Computed properties of IrCuNi2Al4 (R-3m)

IrCuNi2Al4 was built from IrRhNi2Al4 (R-3m) by replacing Rh by Cu.

We optimised the atoms and lattice with plane-wave r2SCAN in our DFT code, keeping the symmetry. For comparison we relaxed it with the hybrid HSE06 (our DFT code), PBEsol (our DFT code) and the hybrid HISS+SOC (our DFT code).

Computing times, on virtual CPUs of a shared AMD EPYC server
Method | k-points | One run
r2SCAN (our DFT code) | 11×11×11 | 92 s on 1 CPU
PBEsol (our DFT code) | 11×11×11 | 80 s on 1 CPU
rSCAN (VASP) | 11×11×11 | not given
HSE06 (our DFT code) | 9×9×9 | 42 s on 8 CPUs
HISS+SOC (our DFT code) | 9×9×9 | 3.6 min on 16 CPUs
One run is the wall time to compute the 8-atom cell from scratch, at fixed geometry with those k-points, plus any analysis of its bands, orbitals and charges, which differs between methods.

The properties listed below are for a state with no moment on Ni. HSE06 tends to make a metal's bands too wide and its moments too large, so a GGA is often nearer to measurement. HISS+SOC tends to make a metal's bands too wide and its moments too large, so a GGA is often nearer to measurement. HISS is a doubly range-separated hybrid on PBE, with exact exchange only at middle range. The density of states is a broadened average over interpolated bands, and can be 20% or more from the value at the Fermi level itself.

The crystal is trigonal (R-3m). Its primitive cell in extended XYZ format, in Å:
8
Lattice="4.1354 0 0 -2.0677 -3.5814 0 0 2.3876 -6.7571" pbc="T T T"
Al 2.068 -1.194 -4.233
Al 0 0 -2.524
Al 2.068 1.194 -5.938
Al 0 -2.388 -0.819
Ni 2.068 -1.194 -1.706
Ni 0 0 -5.051
Cu 0 0 0
Ir 2.068 1.194 -3.379

Property | r2SCAN | HSE06 | PBEsol | HISS+SOC
Formation energy (eV/atom) | −0.662 | −0.709 | −0.628 | n/a
Volume per atom (Å³) | 12.51 | 12.56 | 12.48 | 12.42
Bulk modulus (GPa) | 181 | n/a | 177 | n/a
Density of states at E_F (states/eV per atom) | 0.29 | 0.21 | 0.30 | 0.19
Shear modulus (GPa) | 89 | n/a | 82 | n/a
Debye temperature from elasticity (K) | 476 | n/a | 460 | n/a
Highest phonon at Γ (cm⁻¹) | n/a | n/a | 346 | n/a

It has no band gap in r2SCAN, and the states at the Fermi level are mainly Ni d and Al p. It has none in HSE06 or HISS+SOC either.

At 0 K, PBEsol finds no imaginary vibration at the zone centre.